Relaxed structures: W2V2S5Te3

In W2V2S5Te3, one W atom in 6 (next to 6 Te) was replaced by Nb, Mo or Sb. All runs used one cell of 36 atoms, in which the atoms and the lattice relaxed.

W2V2S5Te3 (P3m1), spin-polarized, relaxed in r2SCAN+D3(BJ):
{"group": "P3m1", "cell": {"a": 3.309, "c": 25.807}, "sites": [["S", "1b", "1/3", "2/3", 0.3319], ["S", "1b", "1/3", "2/3", 0.4494], ["S", "1b", "1/3", "2/3", 0.7954], ["S", "1c", "2/3", "1/3", 0.5673], ["S", "1c", "2/3", "1/3", 0.6792], ["Te", "1b", "1/3", "2/3", 0.9204], ["Te", "1c", "2/3", "1/3", 0.0583], ["Te", "1c", "2/3", "1/3", 0.2052], ["V", "1b", "1/3", "2/3", 0.6233], ["V", "1c", "2/3", "1/3", 0.8472], ["W", "1b", "1/3", "2/3", 0.1318], ["W", "1c", "2/3", "1/3", 0.3906]]}

W2V2S5Te3 (P3m1), spin-polarized, relaxed in r2SCAN+rVV10:
{"group": "P3m1", "cell": {"a": 3.314, "c": 25.982}, "sites": [["S", "1b", "1/3", "2/3", 0.2042], ["S", "1b", "1/3", "2/3", 0.5511], ["S", "1b", "1/3", "2/3", 0.6679], ["S", "1c", "2/3", "1/3", 0.3213], ["S", "1c", "2/3", "1/3", 0.4326], ["Te", "1b", "1/3", "2/3", 0.0799], ["Te", "1c", "2/3", "1/3", 0.795], ["Te", "1c", "2/3", "1/3", 0.9409], ["V", "1b", "1/3", "2/3", 0.3769], ["V", "1c", "2/3", "1/3", 0.1527], ["W", "1b", "1/3", "2/3", 0.868], ["W", "1c", "2/3", "1/3", 0.6095]]}

W2V2S5Te3 (P3m1), spin-polarized, relaxed in HSE06+D3(BJ):
{"group": "P3m1", "cell": {"a": 3.252, "c": 24.726}, "sites": [["S", "1b", "1/3", "2/3", 0.5656], ["S", "1b", "1/3", "2/3", 0.6815], ["S", "1c", "2/3", "1/3", 0.3275], ["S", "1c", "2/3", "1/3", 0.4503], ["S", "1c", "2/3", "1/3", 0.7956], ["Te", "1b", "1/3", "2/3", 0.0542], ["Te", "1b", "1/3", "2/3", 0.2073], ["Te", "1c", "2/3", "1/3", 0.9252], ["V", "1b", "1/3", "2/3", 0.8497], ["V", "1c", "2/3", "1/3", 0.6236], ["W", "1b", "1/3", "2/3", 0.3888], ["W", "1c", "2/3", "1/3", 0.1307]]}

Nb substituting for W (next to 6 Te) in W2V2S5Te3 (P3m1), 1 in 6, spin-polarized, relaxed in r2SCAN+D3(BJ):
{"group": "P31m", "cell": {"a": 5.726, "c": 25.922}, "sites": [["Nb", "1a", 0, 0, 0.8685], ["S", "1a", 0, 0, 0.2052], ["S", "1a", 0, 0, 0.5499], ["S", "1a", 0, 0, 0.667], ["S", "2b", "1/3", "2/3", 0.2052], ["S", "2b", "1/3", "2/3", 0.5499], ["S", "2b", "1/3", "2/3", 0.6669], ["S", "3c", 0, 0.6667, 0.321], ["S", "3c", 0, 0.6667, 0.4324], ["Te", "1a", 0, 0, 0.0806], ["Te", "2b", "1/3", "2/3", 0.0807], ["Te", "3c", 0, 0.6618, 0.7937], ["Te", "3c", 0, 0.6619, 0.9431], ["V", "1a", 0, 0, 0.3767], ["V", "2b", "1/3", "2/3", 0.3767], ["V", "3c", 0, 0.6667, 0.1536], ["W", "2b", "1/3", "2/3", 0.8685], ["W", "3c", 0, 0.6667, 0.6084]]}

Nb substituting for W (next to 6 Te) in W2V2S5Te3 (P3m1), 1 in 6, spin-polarized, relaxed in rVV10:
{"group": "P31m", "cell": {"a": 5.807, "c": 26.106}, "sites": [["Nb", "1a", 0, 0, 0.8679], ["S", "1a", 0, 0, 0.2066], ["S", "1a", 0, 0, 0.5483], ["S", "1a", 0, 0, 0.6664], ["S", "2b", "1/3", "2/3", 0.2066], ["S", "2b", "1/3", "2/3", 0.5483], ["S", "2b", "1/3", "2/3", 0.6663], ["S", "3c", 0, 0.6667, 0.3211], ["S", "3c", 0, 0.6667, 0.4329], ["Te", "1a", 0, 0, 0.0815], ["Te", "2b", "1/3", "2/3", 0.0816], ["Te", "3c", 0, 0.6624, 0.7921], ["Te", "3c", 0, 0.6625, 0.9436], ["V", "1a", 0, 0, 0.3769], ["V", "2b", "1/3", "2/3", 0.3769], ["V", "3c", 0, 0.6667, 0.1555], ["W", "2b", "1/3", "2/3", 0.8679], ["W", "3c", 0, 0.6667, 0.6073]]}

Nb substituting for W (next to 6 Te) in W2V2S5Te3 (P3m1), 1 in 6, spin-polarized, relaxed in r2SCAN+rVV10:
{"group": "P31m", "cell": {"a": 5.736, "c": 26.086}, "sites": [["Nb", "1a", 0, 0, 0.8683], ["S", "1a", 0, 0, 0.2047], ["S", "1a", 0, 0, 0.5504], ["S", "1a", 0, 0, 0.6668], ["S", "2b", "1/3", "2/3", 0.2047], ["S", "2b", "1/3", "2/3", 0.5503], ["S", "2b", "1/3", "2/3", 0.6667], ["S", "3c", 0, 0.6667, 0.3214], ["S", "3c", 0, 0.6667, 0.4323], ["Te", "1a", 0, 0, 0.0808], ["Te", "2b", "1/3", "2/3", 0.0809], ["Te", "3c", 0, 0.6618, 0.794], ["Te", "3c", 0, 0.6619, 0.9425], ["V", "1a", 0, 0, 0.3768], ["V", "2b", "1/3", "2/3", 0.3768], ["V", "3c", 0, 0.6667, 0.1534], ["W", "2b", "1/3", "2/3", 0.8683], ["W", "3c", 0, 0.6667, 0.6085]]}

Nb substituting for W (next to 6 Te) in W2V2S5Te3 (P3m1), 1 in 6, spin-polarized, relaxed in HSE06+D3(BJ):
{"group": "P31m", "cell": {"a": 5.619, "c": 24.852}, "sites": [["Nb", "1a", 0, 0, 0.8696], ["S", "1a", 0, 0, 0.205], ["S", "1a", 0, 0, 0.5488], ["S", "1a", 0, 0, 0.6713], ["S", "2b", "1/3", "2/3", 0.205], ["S", "2b", "1/3", "2/3", 0.5488], ["S", "2b", "1/3", "2/3", 0.6711], ["S", "3c", 0, 0.6667, 0.3187], ["S", "3c", 0, 0.6667, 0.4342], ["Te", "1a", 0, 0, 0.0755], ["Te", "2b", "1/3", "2/3", 0.0758], ["Te", "3c", 0, 0.662, 0.7918], ["Te", "3c", 0, 0.6624, 0.9475], ["V", "1a", 0, 0, 0.3764], ["V", "2b", "1/3", "2/3", 0.3764], ["V", "3c", 0, 0.6668, 0.151], ["W", "2b", "1/3", "2/3", 0.8697], ["W", "3c", 0, 0.6667, 0.61]]}

Mo substituting for W (next to 6 Te) in W2V2S5Te3 (P3m1), 1 in 6, spin-polarized, relaxed in r2SCAN+D3(BJ):
{"group": "P31m", "cell": {"a": 5.73, "c": 25.81}, "sites": [["Mo", "1a", 0, 0, 0.8683], ["S", "1a", 0, 0, 0.2046], ["S", "1a", 0, 0, 0.5506], ["S", "1a", 0, 0, 0.6681], ["S", "2b", "1/3", "2/3", 0.2045], ["S", "2b", "1/3", "2/3", 0.5506], ["S", "2b", "1/3", "2/3", 0.6681], ["S", "3c", 0, "2/3", 0.3208], ["S", "3c", 0, "2/3", 0.4327], ["Te", "1a", 0, 0, 0.0796], ["Te", "2b", "1/3", "2/3", 0.0796], ["Te", "3c", 0, 0.6678, 0.9416], ["Te", "3c", 0, 0.6679, 0.7949], ["V", "1a", 0, 0, 0.3767], ["V", "2b", "1/3", "2/3", 0.3767], ["V", "3c", 0, 0.6666, 0.1528], ["W", "2b", "1/3", "2/3", 0.8683], ["W", "3c", 0, 0.6667, 0.6094]]}

Mo substituting for W (next to 6 Te) in W2V2S5Te3 (P3m1), 1 in 6, spin-polarized, relaxed in rVV10:
{"group": "P31m", "cell": {"a": 5.812, "c": 25.985}, "sites": [["Mo", "1a", 0, 0, 0.8677], ["S", "1a", 0, 0, 0.2059], ["S", "1a", 0, 0, 0.5491], ["S", "1a", 0, 0, 0.6675], ["S", "2b", "1/3", "2/3", 0.2059], ["S", "2b", "1/3", "2/3", 0.5491], ["S", "2b", "1/3", "2/3", 0.6675], ["S", "3c", 0, 0.6667, 0.3209], ["S", "3c", 0, 0.6667, 0.4332], ["Te", "1a", 0, 0, 0.0805], ["Te", "2b", "1/3", "2/3", 0.0804], ["Te", "3c", 0, 0.6678, 0.9421], ["Te", "3c", 0, 0.6679, 0.7933], ["V", "1a", 0, 0, 0.3769], ["V", "2b", "1/3", "2/3", 0.3769], ["V", "3c", 0, 0.6666, 0.1546], ["W", "2b", "1/3", "2/3", 0.8677], ["W", "3c", 0, 0.6666, 0.6083]]}

Mo substituting for W (next to 6 Te) in W2V2S5Te3 (P3m1), 1 in 6, spin-polarized, relaxed in r2SCAN+rVV10:
{"group": "P31m", "cell": {"a": 5.739, "c": 25.973}, "sites": [["Mo", "1a", 0, 0, 0.8681], ["S", "1a", 0, 0, 0.2041], ["S", "1a", 0, 0, 0.5511], ["S", "1a", 0, 0, 0.6679], ["S", "2b", "1/3", "2/3", 0.2041], ["S", "2b", "1/3", "2/3", 0.5511], ["S", "2b", "1/3", "2/3", 0.6679], ["S", "3c", 0, 0.6667, 0.3212], ["S", "3c", 0, "2/3", 0.4326], ["Te", "1a", 0, 0, 0.0798], ["Te", "2b", "1/3", "2/3", 0.0798], ["Te", "3c", 0, 0.6678, 0.941], ["Te", "3c", 0, 0.6678, 0.7952], ["V", "1a", 0, 0, 0.3769], ["V", "2b", "1/3", "2/3", 0.3769], ["V", "3c", 0, 0.6666, 0.1526], ["W", "2b", "1/3", "2/3", 0.8681], ["W", "3c", 0, 0.6667, 0.6095]]}

Mo substituting for W (next to 6 Te) in W2V2S5Te3 (P3m1), 1 in 6, spin-polarized, relaxed in HSE06+D3(BJ):
{"group": "P31m", "cell": {"a": 5.629, "c": 24.721}, "sites": [["Mo", "1a", 0, 0, 0.8695], ["S", "1a", 0, 0, 0.2043], ["S", "1a", 0, 0, 0.5496], ["S", "1a", 0, 0, 0.6724], ["S", "2b", "1/3", "2/3", 0.2043], ["S", "2b", "1/3", "2/3", 0.5496], ["S", "2b", "1/3", "2/3", 0.6725], ["S", "3c", 0, "2/3", 0.3185], ["S", "3c", 0, 0.6667, 0.4345], ["Te", "1a", 0, 0, 0.0746], ["Te", "2b", "1/3", "2/3", 0.0745], ["Te", "3c", 0, 0.6683, 0.9459], ["Te", "3c", 0, 0.6684, 0.7931], ["V", "1a", 0, 0, 0.3765], ["V", "2b", "1/3", "2/3", 0.3765], ["V", "3c", 0, 0.6666, 0.1501], ["W", "2b", "1/3", "2/3", 0.8695], ["W", "3c", 0, 0.6666, 0.6111]]}

Sb substituting for W (next to 6 Te) in W2V2S5Te3 (P3m1), 1 in 6, spin-polarized, relaxed in r2SCAN+D3(BJ):
{"group": "P31m", "cell": {"a": 5.731, "c": 26.252}, "sites": [["S", "1a", 0, 0, 0.2076], ["S", "1a", 0, 0, 0.5477], ["S", "1a", 0, 0, 0.6635], ["S", "2b", "1/3", "2/3", 0.2076], ["S", "2b", "1/3", "2/3", 0.5477], ["S", "2b", "1/3", "2/3", 0.6631], ["S", "3c", 0, 0.6667, 0.3219], ["S", "3c", 0, 0.6667, 0.4319], ["Sb", "1a", 0, 0, 0.8671], ["Te", "1a", 0, 0, 0.0844], ["Te", "2b", "1/3", "2/3", 0.0849], ["Te", "3c", 0, 0.6356, 0.7892], ["Te", "3c", 0, 0.6386, 0.9469], ["V", "1a", 0, 0, 0.3768], ["V", "2b", "1/3", "2/3", 0.3768], ["V", "3c", 0, 0.667, 0.1567], ["W", "2b", "1/3", "2/3", 0.8683], ["W", "3c", 0, 0.6669, 0.6055]]}

Sb substituting for W (next to 6 Te) in W2V2S5Te3 (P3m1), 1 in 6, spin-polarized, relaxed in rVV10:
{"group": "P31m", "cell": {"a": 5.81, "c": 26.464}, "sites": [["S", "1a", 0, 0, 0.2091], ["S", "1a", 0, 0, 0.5459], ["S", "1a", 0, 0, 0.6625], ["S", "2b", "1/3", "2/3", 0.2091], ["S", "2b", "1/3", "2/3", 0.5459], ["S", "2b", "1/3", "2/3", 0.6621], ["S", "3c", 0, 0.6667, 0.3219], ["S", "3c", 0, 0.6667, 0.4322], ["Sb", "1a", 0, 0, 0.8671], ["Te", "1a", 0, 0, 0.0856], ["Te", "2b", "1/3", "2/3", 0.0861], ["Te", "3c", 0, 0.6368, 0.7871], ["Te", "3c", 0, 0.6388, 0.9482], ["V", "1a", 0, 0, 0.3769], ["V", "2b", "1/3", "2/3", 0.3769], ["V", "3c", 0, 0.667, 0.1588], ["W", "2b", "1/3", "2/3", 0.8678], ["W", "3c", 0, 0.6669, 0.6041]]}

Sb substituting for W (next to 6 Te) in W2V2S5Te3 (P3m1), 1 in 6, spin-polarized, relaxed in r2SCAN+rVV10:
{"group": "P31m", "cell": {"a": 5.741, "c": 26.4}, "sites": [["S", "1a", 0, 0, 0.207], ["S", "1a", 0, 0, 0.5482], ["S", "1a", 0, 0, 0.6634], ["S", "2b", "1/3", "2/3", 0.2071], ["S", "2b", "1/3", "2/3", 0.5482], ["S", "2b", "1/3", "2/3", 0.663], ["S", "3c", 0, 0.6667, 0.3222], ["S", "3c", 0, 0.6667, 0.4318], ["Sb", "1a", 0, 0, 0.8673], ["Te", "1a", 0, 0, 0.0844], ["Te", "2b", "1/3", "2/3", 0.0849], ["Te", "3c", 0, 0.6359, 0.7896], ["Te", "3c", 0, 0.6379, 0.9464], ["V", "1a", 0, 0, 0.3769], ["V", "2b", "1/3", "2/3", 0.3769], ["V", "3c", 0, 0.6669, 0.1564], ["W", "2b", "1/3", "2/3", 0.8682], ["W", "3c", 0, 0.6668, 0.6057]]}

Sb substituting for W (next to 6 Te) in W2V2S5Te3 (P3m1), 1 in 6, spin-polarized, relaxed in HSE06+D3(BJ):
{"group": "P31m", "cell": {"a": 5.629, "c": 25.145}, "sites": [["S", "1a", 0, 0, 0.2076], ["S", "1a", 0, 0, 0.5465], ["S", "1a", 0, 0, 0.6677], ["S", "2b", "1/3", "2/3", 0.2076], ["S", "2b", "1/3", "2/3", 0.5465], ["S", "2b", "1/3", "2/3", 0.6671], ["S", "3c", 0, 0.6667, 0.3196], ["S", "3c", 0, 0.6667, 0.4336], ["Sb", "1a", 0, 0, 0.868], ["Te", "1a", 0, 0, 0.0792], ["Te", "2b", "1/3", "2/3", 0.0803], ["Te", "3c", 0, 0.638, 0.7873], ["Te", "3c", 0, 0.6422, 0.9512], ["V", "1a", 0, 0, 0.3766], ["V", "2b", "1/3", "2/3", 0.3766], ["V", "3c", 0, 0.667, 0.1543], ["W", "2b", "1/3", "2/3", 0.8696], ["W", "3c", 0, 0.667, 0.607]]}
